Relaxed structures from a DFT study of Y on Be's site in BeO (P63mc)

They can include metastable forms and reference structures, such as a clean host or a free molecule. Learned potentials proposed many of the starting structures, and made any amorphous part.

A periodic cell (Be51O52Y, charge +1), relaxed in DD-RSH-CAM:
104
Lattice="6.7271 6.991 0 -2.6908 9.3213 0 4.0363 2.3303 8.741" pbc="T T T"
Be 2.738 10.881 0.001
Be 1.326 13.163 0.002
Be 4.01 13.242 0.001
O 1.337 3.875 1.646
O 0 6.215 1.645
O 5.37 6.225 1.647
O 1.343 8.546 1.644
O 4.047 8.541 1.64
O -1.347 8.559 1.639
O -0.008 10.865 1.646
O 5.397 10.877 1.64
O 4.027 13.217 1.65
O 4.027 3.871 1.656
O 2.695 6.215 1.651
O 2.706 10.878 1.65
O 6.726 8.545 1.992
Be 2.69 3.102 2.192
Be 1.344 5.448 2.183
Be 4.024 5.425 2.193
Be 0.007 7.764 2.185
Be 2.683 7.768 2.185
Be 1.359 10.091 2.182
Be 4.045 10.1 2.182
Be 2.689 12.43 2.189
Be 5.382 12.443 2.183
Be 4.033 14.765 2.18
Be 5.334 7.745 2.304
Be -1.302 10.069 2.305
Be 6.725 10.151 2.304
O 1.345 5.444 3.819
O 0 7.764 3.828
O 2.687 7.776 3.823
O 1.35 10.094 3.817
O 4.046 10.095 3.824
O 2.685 12.432 3.85
O 5.383 12.432 3.821
O 4.04 14.767 3.82
O 2.692 3.105 3.855
O 4.034 5.423 3.853
O 8.101 7.744 3.896
O 5.348 7.752 3.896
O 6.724 10.136 3.896
Be 2.678 6.228 4.345
Be 2.695 10.857 4.342
Be 4.05 13.215 4.342
Be 1.341 3.908 4.375
Be 4.035 3.879 4.373
Be 5.39 6.206 4.374
Be 1.34 8.545 4.358
Be 4.02 8.547 4.386
Be 6.727 8.547 4.379
Be 0.015 10.858 4.374
Be 5.369 10.891 4.385
Be 6.73 13.208 4.358
Be 5.389 15.516 4.389
O 2.671 6.247 5.979
O 5.41 6.227 5.996
O 4.032 8.542 6.024
O 9.412 8.515 5.996
O 1.334 8.554 6.01
O 6.733 8.552 6.022
O 2.696 10.841 5.977
O 5.367 10.882 6.023
O 8.049 10.895 5.997
O 4.073 13.209 5.976
O 6.741 13.21 6.01
O 5.379 15.514 6.027
O 4.037 3.884 6.156
Be 4.035 5.568 6.474
Be 8.056 7.738 6.544
Be 2.672 7.799 6.542
Be 5.394 7.787 6.543
Be 9.307 10.035 6.48
Be 1.341 10.098 6.531
Be 4.043 10.08 6.546
Be 6.703 10.103 6.543
Be 2.807 12.361 6.466
Be 5.416 12.431 6.542
Be 8.078 12.441 6.532
Be 4.04 14.745 6.536
Be 6.73 14.757 6.551
O 4.036 5.82 8.081
O 9.086 9.907 8.084
O 3.029 12.236 8.074
O 6.693 5.394 8.204
O 8.021 7.685 8.204
O 5.416 7.823 8.2
O 2.645 7.853 8.201
O 4.067 10.041 8.199
O 6.662 10.1 8.199
O 5.482 12.427 8.201
O 8.125 12.421 8.2
O 6.728 14.76 8.209
O 8.057 17.139 8.201
Y 4.043 3.878 8.686
Be 5.424 6.336 8.727
Be 9.311 8.445 8.729
Be 4.048 8.544 8.736
Be 6.723 8.557 8.738
Be 2.776 10.777 8.725
Be 5.374 10.865 8.735
Be 7.946 10.853 8.726
Be 4.178 13.163 8.727
Be 9.384 13.346 8.726

A periodic cell (Be51O52Y, net moment 1 μB), relaxed in DD-RSH-CAM:
104
Lattice="6.7271 6.991 0 -2.6908 9.3213 0 4.0363 2.3303 8.741" pbc="T T T"
Be 2.757 10.883 0.003
Be 1.319 13.159 0.003
Be 4.009 13.251 0.008
O 0.001 6.21 1.648
O -1.339 8.542 1.645
O 1.339 8.547 1.648
O 4.038 8.545 1.644
O 5.388 10.886 1.646
O 1.348 3.884 1.65
O 4.029 3.869 1.657
O 2.695 6.22 1.653
O 5.365 6.213 1.652
O 0.001 10.865 1.653
O 2.708 10.879 1.655
O 4.027 13.216 1.657
O 6.726 8.505 2.008
Be 2.687 3.1 2.19
Be 1.345 5.44 2.182
Be 4.026 5.426 2.192
Be 0.004 7.761 2.187
Be 2.686 7.773 2.185
Be 1.356 10.095 2.183
Be 4.051 10.1 2.181
Be 6.726 10.092 2.234
Be 2.689 12.43 2.192
Be 5.383 12.434 2.185
Be 4.033 14.765 2.178
Be 5.356 7.745 2.287
Be -1.327 10.067 2.285
O 1.344 5.445 3.819
O 4.031 5.427 3.845
O 0.004 7.763 3.833
O 2.683 7.778 3.826
O 1.354 10.095 3.821
O 4.046 10.094 3.828
O 2.686 12.431 3.848
O 5.385 12.435 3.826
O 4.041 14.766 3.821
O 2.691 3.104 3.852
O 8.107 7.739 3.898
O 5.341 7.751 3.898
O 6.723 10.132 3.877
Be 2.678 6.227 4.346
Be 2.697 10.861 4.347
Be 4.049 13.214 4.348
Be 1.335 3.901 4.365
Be 4.032 3.884 4.396
Be 5.387 6.208 4.372
Be 1.341 8.549 4.367
Be 4.021 8.544 4.388
Be 6.728 8.549 4.359
Be 0.013 10.859 4.374
Be 5.378 10.886 4.377
Be 6.732 13.207 4.362
Be 5.389 15.518 4.389
O 5.421 6.231 5.988
O 2.662 6.254 5.972
O 4.033 8.54 6.028
O 9.409 8.513 5.995
O 1.333 8.562 6.018
O 6.734 8.556 6.02
O 2.698 10.838 5.979
O 5.367 10.883 6.022
O 8.045 10.897 5.989
O 4.073 13.21 5.975
O 6.741 13.212 6.012
O 5.381 15.514 6.028
O 4.036 3.903 6.104
Be 4.035 5.585 6.495
Be 8.055 7.74 6.548
Be 5.398 7.784 6.55
Be 9.307 10.027 6.505
Be 6.705 10.107 6.546
Be 2.802 12.352 6.499
Be 5.413 12.434 6.549
Be 8.083 12.439 6.536
Be 4.038 14.743 6.543
Be 2.67 7.799 6.554
Be 1.339 10.119 6.553
Be 4.043 10.08 6.552
Be 6.731 14.76 6.556
O 4.04 5.887 8.053
O 9 9.892 8.085
O 3.11 12.227 8.079
O 6.698 5.393 8.203
O 8.015 7.672 8.206
O 5.429 7.83 8.204
O 2.632 7.863 8.207
O 4.064 10.027 8.202
O 6.633 10.109 8.202
O 5.51 12.435 8.206
O 8.132 12.424 8.199
O 6.73 14.763 8.211
O 8.051 17.145 8.216
Y 4.041 3.85 8.578
Be 5.399 6.323 8.73
Be 4.049 8.533 8.735
Be 9.299 8.462 8.73
Be 6.724 8.563 8.737
Be 2.783 10.798 8.727
Be 5.36 10.873 8.735
Be 7.933 10.853 8.729
Be 4.187 13.163 8.734
Be 9.416 13.334 8.73

A periodic cell (Be51O52Y, charge -1), relaxed in DD-RSH-CAM:
104
Lattice="6.7271 6.991 0 -2.6908 9.3213 0 4.0363 2.3303 8.741" pbc="T T T"
Be 0.116 10.813 0.01
Be 1.392 4.062 0.065
Be 5.312 11.092 0.052
O 5.375 6.222 1.643
O -1.341 8.53 1.646
O 1.353 8.54 1.647
O 4.044 8.553 1.63
O 2.703 10.874 1.643
O 1.359 3.921 1.689
O 4.036 3.872 1.661
O 0.009 6.213 1.654
O 2.715 6.227 1.666
O 0.016 10.849 1.653
O 5.359 10.913 1.679
O 4.022 13.225 1.653
O 6.752 8.582 1.819
Be 2.692 3.095 2.183
Be 4.046 5.422 2.211
Be 1.364 5.464 2.21
Be 0.008 7.765 2.191
Be 2.706 7.769 2.192
Be 5.392 7.782 2.205
Be -1.337 10.087 2.224
Be 1.359 10.086 2.183
Be 4.04 10.104 2.185
Be 6.731 10.135 2.237
Be 2.689 12.429 2.19
Be 5.38 12.457 2.201
Be 4.032 14.77 2.186
O 2.657 3.07 3.804
O 1.37 5.452 3.842
O 8.072 7.74 3.833
O 0.02 7.754 3.82
O 2.712 7.765 3.834
O 5.375 7.78 3.826
O 1.355 10.078 3.814
O 4.049 10.089 3.822
O 2.701 12.403 3.822
O 5.398 12.44 3.827
O 4.037 14.76 3.817
O 4.053 5.406 3.869
O 6.719 10.13 3.853
Be 4.047 13.217 4.348
Be 4.008 3.793 4.409
Be 1.342 3.894 4.351
Be 2.731 6.205 4.393
Be 5.409 6.236 4.369
Be 1.353 8.53 4.366
Be 4.048 8.544 4.377
Be 6.738 8.551 4.355
Be -0.012 10.823 4.352
Be 2.699 10.847 4.355
Be 5.378 10.889 4.373
Be 6.746 13.211 4.373
Be 5.387 15.513 4.417
O 4.066 13.153 5.949
O 3.914 3.472 5.953
O 2.732 6.239 6.028
O 5.458 6.41 5.963
O 1.364 8.53 6.002
O 4.057 8.556 6.024
O 6.764 8.598 6.002
O 2.721 10.781 5.976
O 5.379 10.883 6.014
O 8.043 10.891 5.972
O 6.763 13.196 6.013
O 5.465 15.521 5.978
O 6.669 17.728 5.967
Be 9.267 9.915 6.424
Be 2.745 12.368 6.44
Be 8.049 7.653 6.523
Be 5.451 7.868 6.547
Be 1.333 10.081 6.511
Be 6.721 10.125 6.535
Be 5.406 12.445 6.532
Be 8.12 12.436 6.533
Be 6.706 14.764 6.529
Be 2.686 7.808 6.559
Be 4.049 10.085 6.55
Be 6.136 5.137 6.74
Be 4.211 5.788 6.67
O 9.051 9.885 8.053
O 3.049 12.174 8.117
O 8.022 7.676 8.208
O 2.603 7.922 8.212
O 5.464 7.88 8.213
O 4.078 10.032 8.208
O 6.669 10.125 8.198
O 5.48 12.432 8.199
O 8.139 12.434 8.204
O 6.721 14.758 8.21
O 8.039 17.142 8.189
Y 4.073 4 8.33
O 6.673 5.394 8.293
O 3.999 6.068 8.253
Be 4.057 8.544 8.739
Be 9.317 8.472 8.715
Be 6.759 8.579 8.739
Be 2.762 10.772 8.737
Be 5.375 10.869 8.731
Be 7.975 10.851 8.717
Be 6.768 13.213 8.73
Be 5.348 15.488 8.726
Be 8.016 15.605 8.737

A periodic cell (Be51O52Y, charge -2, net moment 1 μB), relaxed in DD-RSH-CAM:
104
Lattice="6.7271 6.991 0 -2.6908 9.3213 0 4.0363 2.3303 8.741" pbc="T T T"
Be 5.274 6.131 0.007
Be 2.727 6.271 0
Be 3.951 8.514 0.01
Be 1.307 13.153 0
Be 1.405 4.075 0.062
Be 5.335 11.085 0.067
O -1.357 8.552 1.637
O 1.335 8.556 1.646
O -0.007 10.864 1.636
O 2.693 10.877 1.639
O 4.02 13.235 1.643
O 1.369 3.929 1.695
O 4.027 3.871 1.659
O 0.002 6.225 1.653
O 2.706 6.239 1.671
O 5.361 6.207 1.675
O 4.027 8.551 1.664
O 5.363 10.926 1.695
O 6.714 8.587 1.873
Be 2.682 3.1 2.192
Be 4.027 5.426 2.226
Be 1.353 5.473 2.218
Be -0.01 7.783 2.185
Be 2.687 7.787 2.196
Be 5.378 7.781 2.224
Be -1.365 10.113 2.219
Be 1.343 10.106 2.175
Be 4.037 10.108 2.182
Be 6.723 10.132 2.241
Be 2.694 12.423 2.169
Be 5.376 12.463 2.203
Be 4.02 14.777 2.185
O 2.66 3.083 3.806
O 1.344 5.47 3.838
O -0.014 7.792 3.816
O 2.681 7.798 3.822
O 1.34 10.102 3.811
O 4.051 10.088 3.819
O 2.73 12.396 3.775
O 5.382 12.443 3.817
O 4.02 14.766 3.826
O 4.021 5.405 3.873
O 5.353 7.759 3.864
O 8.064 7.751 3.851
O 6.714 10.135 3.862
Be 2.701 10.843 4.349
Be 4.041 13.207 4.341
Be 4.052 3.771 4.394
Be 1.334 3.913 4.367
Be 2.676 6.245 4.39
Be 5.352 6.207 4.399
Be 4.032 8.546 4.383
Be 1.322 8.559 4.365
Be 6.719 8.556 4.365
Be -0.019 10.861 4.386
Be 5.378 10.896 4.375
Be 6.718 13.231 4.415
Be 5.358 15.532 4.391
O 4.126 3.367 5.874
O 5.383 6.278 6.014
O 2.662 6.407 5.972
O 9.353 8.444 5.987
O 4.056 8.546 6.027
O 1.293 8.578 5.999
O 6.725 8.574 6.014
O 2.759 10.716 5.966
O 5.377 10.886 6.013
O 8.039 10.864 5.952
O 4.045 13.19 5.95
O 6.61 13.294 5.964
O 5.312 15.527 6.024
Be 2.817 12.272 6.427
Be 2.645 3.123 6.5
Be 1.309 10.112 6.514
Be 6.733 10.137 6.537
Be 5.427 12.464 6.517
Be 6.683 14.739 6.527
Be 8.04 7.735 6.551
Be 5.408 7.806 6.556
Be 2.63 7.86 6.55
Be 4.073 10.061 6.554
Be 3.948 14.72 6.552
Be 3.955 5.75 6.703
Be 8.741 12.125 6.753
O 3.066 12.176 8.048
O 9.014 9.827 8.136
O 6.672 5.396 8.226
O 8.01 7.659 8.222
O 2.594 7.93 8.21
O 5.478 7.897 8.214
O 4.077 10.032 8.213
O 6.661 10.143 8.205
O 5.477 12.44 8.198
O 6.708 14.768 8.209
O 8.039 17.149 8.194
Y 4.022 4.007 8.319
O 4.047 6.109 8.282
O 8.144 12.441 8.285
Be 4.055 8.541 8.735
Be 2.758 10.799 8.715
Be 5.37 10.885 8.725
Be 4.13 13.144 8.713
Be 6.779 13.206 8.705
Be 8.015 15.612 8.73

A periodic cell (Be51O52Y, charge -3), relaxed in DD-RSH-CAM:
104
Lattice="6.7271 6.991 0 -2.6908 9.3213 0 4.0363 2.3303 8.741" pbc="T T T"
Be 3.963 8.515 0
Be 1.405 4.071 0.072
Be 5.327 11.083 0.071
O 1.346 8.556 1.644
O 2.694 10.876 1.637
O 4.026 13.237 1.639
O 1.363 3.937 1.703
O 4.031 3.875 1.655
O 0.006 6.223 1.652
O 2.709 6.242 1.667
O 5.369 6.213 1.669
O -1.353 8.541 1.65
O 4.034 8.556 1.66
O 0.002 10.855 1.651
O 5.356 10.929 1.706
O 6.722 8.595 1.87
Be 2.681 3.101 2.175
Be 4.035 5.427 2.219
Be 1.356 5.476 2.221
Be 0 7.783 2.189
Be 2.697 7.787 2.195
Be 5.381 7.788 2.226
Be -1.356 10.11 2.227
Be 1.349 10.106 2.185
Be 4.032 10.116 2.191
Be 6.721 10.144 2.25
Be 2.698 12.427 2.16
Be 5.377 12.467 2.205
Be 4.026 14.777 2.194
O 2.64 3.086 3.772
O 1.353 5.475 3.837
O 0.011 7.789 3.802
O 2.696 7.8 3.819
O 5.359 7.78 3.848
O 8.069 7.766 3.841
O 1.347 10.106 3.816
O 4.046 10.1 3.825
O 2.736 12.407 3.756
O 5.389 12.451 3.812
O 4.031 14.773 3.819
O 4.034 5.412 3.861
O 6.708 10.146 3.863
Be 4.046 13.223 4.346
Be 4.036 3.762 4.351
Be 1.336 3.919 4.357
Be 2.695 6.243 4.394
Be 5.382 6.228 4.396
Be 1.334 8.56 4.374
Be 4.038 8.559 4.389
Be 6.73 8.563 4.368
Be -0.014 10.868 4.396
Be 2.694 10.87 4.386
Be 5.373 10.908 4.383
Be 6.725 13.241 4.419
Be 5.379 15.541 4.426
O 4.041 3.27 5.778
O 8.04 10.872 5.943
O 4.046 13.164 5.929
O 2.694 6.386 5.968
O 5.4 6.373 5.973
O 9.346 8.442 5.995
O 1.337 8.573 5.997
O 4.065 8.566 6.025
O 6.737 8.599 6.007
O 2.756 10.727 5.986
O 5.383 10.894 6.014
O 6.619 13.292 5.962
O 5.443 15.583 5.973
Be 2.633 3.096 6.466
Be 8.052 7.7 6.527
Be 2.655 7.844 6.543
Be 5.429 7.832 6.546
Be 1.324 10.116 6.501
Be 6.737 10.147 6.529
Be 2.745 12.421 6.467
Be 5.412 12.489 6.505
Be 6.669 14.761 6.493
Be 4.064 10.085 6.554
Be 6.041 5.108 6.743
Be 4.047 5.686 6.7
Be 8.78 12.117 6.748
O 9.033 9.823 8.132
O 3.067 12.143 8.112
O 8.011 7.659 8.222
O 2.6 7.923 8.209
O 5.48 7.893 8.215
O 4.088 10.02 8.218
O 6.672 10.145 8.205
O 5.477 12.441 8.197
O 6.714 14.763 8.205
O 8.04 17.136 8.199
Y 4.039 4.014 8.334
O 6.663 5.391 8.292
O 4.035 6.106 8.322
O 8.148 12.438 8.281
Be 9.313 8.447 8.735
Be 4.061 8.532 8.73
Be 6.77 8.595 8.731
Be 2.764 10.776 8.729
Be 5.373 10.887 8.718
Be 4.126 13.132 8.735
Be 6.779 13.209 8.692
Be 5.338 15.475 8.71
Be 8.014 15.602 8.72

A periodic cell (Be51O52Y, charge -4, net moment 1 μB), relaxed in DD-RSH-CAM:
104
Lattice="6.7271 6.991 0 -2.6908 9.3213 0 4.0363 2.3303 8.741" pbc="T T T"
Be 1.383 4.051 0.026
Be -1.264 8.447 0.042
Be 0.124 10.8 0.04
Be 5.347 11.053 0.043
Be 5.272 6.114 0.055
Be 3.914 8.522 0.081
O 1.33 3.936 1.65
O 4.024 3.88 1.624
O 0.012 6.221 1.644
O 2.702 6.255 1.649
O 2.704 10.867 1.605
O 4.058 13.229 1.609
O 5.383 6.172 1.733
O -1.347 8.512 1.716
O 1.33 8.563 1.654
O 3.992 8.583 1.746
O 0.025 10.866 1.681
O 5.365 10.914 1.691
O 6.722 8.549 1.948
Be 2.645 3.098 2.11
Be 2.732 12.418 2.075
Be 4.029 5.448 2.183
Be 1.353 5.473 2.196
Be 0.002 7.777 2.213
Be 2.673 7.799 2.221
Be 1.358 10.118 2.195
Be 4.025 10.125 2.219
Be 6.711 10.12 2.25
Be 5.39 12.457 2.193
Be 4.038 14.756 2.224
Be 5.362 7.765 2.254
Be -1.338 10.089 2.264
O 2.807 12.417 3.621
O 2.567 3.104 3.66
O 4.018 5.445 3.793
O 1.347 5.477 3.813
O 0.022 7.796 3.824
O 2.679 7.802 3.843
O 1.354 10.13 3.821
O 4.039 10.121 3.846
O 5.405 12.454 3.801
O 4.041 14.772 3.842
O 5.347 7.773 3.879
O 8.087 7.771 3.875
O 6.691 10.147 3.859
Be 4.037 3.814 4.033
Be 1.323 3.92 4.34
Be 4.05 13.217 4.33
Be 2.681 6.235 4.393
Be 5.378 6.218 4.4
Be 1.338 8.585 4.401
Be 4.027 8.571 4.4
Be 6.73 8.562 4.372
Be 0.008 10.93 4.401
Be 2.669 10.94 4.402
Be 5.368 10.913 4.39
Be 6.728 13.242 4.417
Be 5.39 15.553 4.446
O 4.071 3.312 5.37
O 8.039 10.862 5.914
O 4.03 13.142 5.909
O 2.689 6.334 5.966
O 5.39 6.324 5.974
O 9.379 8.515 6.012
O 1.346 8.588 6.015
O 4.051 8.564 6.028
O 6.73 8.59 6.012
O 2.735 10.774 6.002
O 5.38 10.894 6.013
O 6.602 13.305 5.955
O 5.472 15.617 5.986
Be 2.905 3.224 6.339
Be 2.522 12.572 6.377
Be 8.086 7.747 6.529
Be 2.657 7.811 6.537
Be 5.415 7.802 6.535
Be 6.753 10.149 6.525
Be 5.389 12.49 6.5
Be 6.685 14.774 6.498
Be 4.037 10.11 6.555
Be 1.336 10.197 6.562
Be 6.057 5.051 6.741
Be 4.05 5.501 6.678
Be 8.766 12.039 6.746
O 4.033 6.04 8.24
O 8.015 7.662 8.212
O 2.618 7.899 8.203
O 5.47 7.878 8.204
O 4.076 10.012 8.215
O 6.64 10.154 8.2
O 5.496 12.448 8.187
O 6.725 14.764 8.206
O 8.043 17.132 8.247
O 6.664 5.382 8.275
O 3.123 12.15 8.344
O 8.16 12.421 8.275
Y 4.029 3.934 8.434
O 8.964 9.835 8.458
Be 4.063 8.532 8.717
Be 6.772 8.608 8.711
Be 5.347 10.899 8.709
Be 6.797 13.2 8.666
Be 5.334 15.479 8.675
Be 8.037 15.601 8.711

A periodic cell (Be51O52Y, charge -5), relaxed in DD-RSH-CAM:
104
Lattice="6.7271 6.991 0 -2.6908 9.3213 0 4.0363 2.3303 8.741" pbc="T T T"
Be 1.377 4.026 0.008
Be 5.354 11.026 0.021
Be 5.263 6.105 0.115
Be -1.242 8.44 0.104
Be 3.9 8.523 0.105
Be 0.156 10.805 0.074
O 1.322 3.924 1.632
O 4.016 3.88 1.618
O 0.018 6.211 1.639
O 2.701 6.245 1.647
O 2.71 10.857 1.595
O 4.083 13.217 1.585
O 1.328 8.563 1.665
O 0.046 10.883 1.712
O 5.376 10.899 1.668
O 5.383 6.139 1.774
O -1.341 8.494 1.754
O 3.97 8.587 1.765
O 6.723 8.532 1.94
Be 2.757 12.408 2.032
Be 2.636 3.103 2.117
Be 4.023 5.442 2.184
Be 1.349 5.465 2.191
Be 0.01 7.768 2.23
Be 2.669 7.798 2.235
Be 5.349 7.756 2.246
Be 1.372 10.124 2.228
Be 6.703 10.104 2.246
Be 5.397 12.437 2.183
Be 4.047 14.729 2.239
Be -1.33 10.082 2.267
Be 4.025 10.118 2.257
O 2.852 12.452 3.546
O 2.547 3.132 3.664
O 4.017 5.433 3.799
O 1.345 5.483 3.798
O 0.017 7.784 3.82
O 2.684 7.787 3.838
O 1.324 10.146 3.843
O 4.1 10.078 3.831
O 6.69 10.129 3.843
O 5.414 12.437 3.789
O 5.356 7.75 3.875
O 8.073 7.768 3.875
O 4.055 14.76 3.853
Be 4.039 3.84 3.952
Be 4.066 13.197 4.318
Be 1.287 3.928 4.351
Be 2.675 6.233 4.392
Be 5.396 6.211 4.396
Be 1.343 8.577 4.443
Be 4.027 8.585 4.391
Be 6.72 8.556 4.375
Be -0.029 10.918 4.413
Be 5.345 10.881 4.386
Be 6.722 13.233 4.42
Be 5.402 15.545 4.452
Be 2.383 11.178 4.568
O 1.503 12.464 5.208
O 7.905 10.926 5.89
O 4.03 13.112 5.904
O 6.565 13.286 5.948
O 2.727 6.27 5.96
O 5.409 6.3 5.971
O 1.348 8.418 5.974
O 4.056 8.529 6.027
O 6.717 8.58 6.013
O 9.344 8.558 6.001
O 2.747 10.737 6.05
O 5.346 10.866 6.02
O 5.481 15.623 5.989
Be 3.15 3.163 6.332
Be 2.499 12.513 6.398
Be 2.64 7.775 6.512
Be 5.413 7.784 6.528
Be 8.101 7.755 6.527
Be 6.722 10.152 6.519
Be 5.381 12.46 6.494
Be 6.718 14.763 6.464
Be 4.054 5.482 6.631
Be 4.023 10.069 6.551
Be 6.063 5.01 6.718
Be 8.773 11.939 6.693
Be 1.349 10.811 6.856
O 4.035 5.984 8.201
O 8.02 7.658 8.216
O 2.631 7.874 8.197
O 5.469 7.855 8.205
O 4.073 9.996 8.23
O 6.632 10.143 8.207
O 5.51 12.438 8.189
O 6.732 14.753 8.21
O 6.666 5.367 8.264
O 8.179 12.392 8.258
O 8.047 17.146 8.334
Y 4.038 3.877 8.423
O 3.154 12.152 8.468
O 8.957 9.834 8.59
Be 4.061 8.518 8.713
Be 6.773 8.602 8.709
Be 5.339 10.893 8.716
Be 6.816 13.184 8.654
Be 5.341 15.469 8.656
Be 8.051 15.594 8.68

A periodic cell (Be51O52Y, charge -1), relaxed in HSE06:
104
Lattice="6.7271 6.991 0 -2.6908 9.3213 0 4.0363 2.3303 8.741" pbc="T T T"
Be 2.729 6.253 0
Be 0.12 10.815 0.013
Be 5.311 11.088 0.05
Be 1.398 4.056 0.061
O 0.011 6.212 1.65
O 5.375 6.224 1.642
O -1.34 8.53 1.643
O 1.352 8.541 1.647
O 4.045 8.555 1.631
O 2.704 10.875 1.644
O 1.361 3.92 1.687
O 4.038 3.874 1.66
O 2.718 6.229 1.665
O 0.016 10.849 1.655
O 5.361 10.91 1.677
O 4.023 13.223 1.652
O 6.755 8.581 1.822
Be 2.693 3.095 2.183
Be 4.046 5.423 2.212
Be 1.365 5.465 2.206
Be 0.007 7.764 2.19
Be 2.705 7.772 2.192
Be 5.392 7.783 2.201
Be -1.335 10.084 2.223
Be 1.361 10.086 2.186
Be 4.041 10.104 2.187
Be 6.732 10.136 2.233
Be 2.689 12.429 2.192
Be 5.382 12.456 2.197
Be 4.033 14.77 2.184
O 2.657 3.07 3.805
O 1.369 5.453 3.838
O 8.072 7.737 3.836
O 0.016 7.755 3.82
O 2.711 7.764 3.833
O 5.373 7.779 3.825
O 1.355 10.077 3.817
O 4.048 10.092 3.824
O 2.7 12.408 3.824
O 5.399 12.439 3.824
O 4.037 14.76 3.812
O 4.054 5.405 3.868
O 6.718 10.128 3.853
Be 1.341 3.896 4.349
Be 4.05 13.217 4.346
Be 4.008 3.803 4.407
Be 2.729 6.205 4.39
Be 5.409 6.234 4.364
Be 1.352 8.528 4.368
Be 4.046 8.545 4.377
Be 6.737 8.55 4.355
Be -0.012 10.825 4.353
Be 2.697 10.851 4.358
Be 5.378 10.889 4.374
Be 6.745 13.211 4.373
Be 5.383 15.51 4.421
O 4.08 13.159 5.946
O 3.908 3.503 5.96
O 2.734 6.226 6.023
O 5.463 6.398 5.956
O 1.362 8.526 6.003
O 4.053 8.555 6.022
O 6.761 8.594 6.003
O 2.711 10.795 5.979
O 5.374 10.884 6.016
O 8.038 10.893 5.971
O 6.767 13.197 6.012
O 5.446 15.512 5.989
O 6.671 17.727 5.968
Be 9.26 9.92 6.427
Be 2.75 12.39 6.447
Be 8.042 7.654 6.529
Be 5.443 7.861 6.55
Be 1.333 10.08 6.515
Be 6.717 10.123 6.538
Be 5.411 12.446 6.535
Be 8.121 12.434 6.533
Be 6.703 14.762 6.534
Be 2.689 7.797 6.558
Be 4.042 10.088 6.552
Be 6.149 5.136 6.741
Be 4.215 5.756 6.66
O 9.047 9.886 8.053
O 3.056 12.175 8.114
O 4.002 6.062 8.244
O 8.023 7.674 8.209
O 2.602 7.923 8.208
O 5.468 7.879 8.21
O 4.076 10.029 8.207
O 6.666 10.128 8.198
O 5.486 12.432 8.198
O 8.142 12.433 8.203
O 6.723 14.757 8.212
O 8.038 17.148 8.189
Y 4.073 3.999 8.341
O 6.678 5.392 8.294
Be 4.057 8.535 8.735
Be 9.318 8.476 8.72
Be 2.757 10.771 8.737
Be 5.369 10.872 8.732
Be 7.976 10.857 8.721
Be 6.775 13.213 8.732
Be 5.35 15.485 8.729
Be 8.014 15.609 8.738

A periodic cell (Be51O52Y, charge -1), relaxed in DD-RSH-CAM:
104
Lattice="6.7271 6.991 0 -2.6908 9.3213 0 4.0363 2.3303 8.741" pbc="T T T"
Be 1.377 4.032 0.034
Be -1.254 8.422 0.005
Be 0.139 10.803 0.02
Be 5.319 11.06 0.023
O 0.01 6.208 1.649
O 5.377 6.227 1.641
O 1.352 8.541 1.647
O 4.044 8.552 1.632
O 2.705 10.878 1.649
O 1.347 3.908 1.671
O 4.04 3.879 1.663
O 2.708 6.224 1.655
O -1.337 8.526 1.656
O 0.019 10.849 1.663
O 5.368 10.901 1.667
O 4.026 13.222 1.654
O 6.757 8.57 1.858
Be 2.69 3.097 2.176
Be 4.042 5.429 2.201
Be 1.359 5.455 2.198
Be 0.011 7.76 2.194
Be 2.701 7.769 2.187
Be 5.384 7.778 2.221
Be -1.324 10.08 2.248
Be 1.364 10.088 2.191
Be 4.04 10.107 2.186
Be 6.728 10.132 2.248
Be 2.689 12.433 2.196
Be 5.382 12.448 2.191
Be 4.036 14.767 2.187
O 2.652 3.079 3.798
O 1.361 5.447 3.828
O 4.045 5.419 3.848
O 8.08 7.743 3.849
O 0.022 7.756 3.821
O 2.705 7.77 3.827
O 5.368 7.777 3.837
O 1.355 10.086 3.821
O 4.042 10.098 3.827
O 2.689 12.424 3.834
O 5.398 12.436 3.817
O 4.041 14.764 3.816
O 6.712 10.128 3.858
Be 4.058 13.22 4.347
Be 3.988 3.832 4.386
Be 1.33 3.896 4.352
Be 2.714 6.213 4.381
Be 5.405 6.229 4.361
Be 1.353 8.537 4.37
Be 4.038 8.549 4.378
Be 6.733 8.547 4.36
Be -0.007 10.838 4.356
Be 2.693 10.871 4.374
Be 5.372 10.89 4.376
Be 6.745 13.212 4.368
Be 5.393 15.518 4.423
O 4.122 13.17 5.943
O 3.844 3.672 5.966
O 2.711 6.229 6.002
O 5.429 6.345 5.954
O 1.371 8.543 6.005
O 4.045 8.558 6.018
O 6.744 8.573 6.005
O 2.695 10.844 5.987
O 5.369 10.88 6.016
O 8.006 10.891 5.972
O 6.766 13.205 6.006
O 5.476 15.545 5.983
O 6.691 17.782 5.97
Be 9.249 9.972 6.429
Be 8.06 7.677 6.522
Be 2.691 7.787 6.547
Be 5.42 7.824 6.537
Be 1.345 10.102 6.514
Be 4.025 10.102 6.546
Be 6.7 10.109 6.535
Be 5.425 12.441 6.532
Be 8.109 12.44 6.524
Be 2.78 12.513 6.505
Be 6.714 14.775 6.528
Be 4.208 5.589 6.59
Be 6.191 5.128 6.769
O 9.064 9.899 8.058
O 3.986 5.98 8.192
O 8.027 7.682 8.206
O 5.45 7.846 8.205
O 2.616 7.898 8.209
O 4.084 10.009 8.205
O 6.665 10.111 8.198
O 3.087 12.144 8.152
O 5.499 12.428 8.202
O 8.128 12.43 8.2
O 6.731 14.761 8.21
O 8.048 17.143 8.196
O 6.706 5.398 8.306
Y 4.106 3.949 8.401
Be 4.057 8.529 8.731
Be 9.316 8.475 8.713
Be 6.748 8.565 8.731
Be 5.375 10.864 8.729
Be 7.973 10.85 8.713
Be 6.777 13.215 8.732
Be 5.362 15.494 8.732
Be 8.028 15.596 8.735
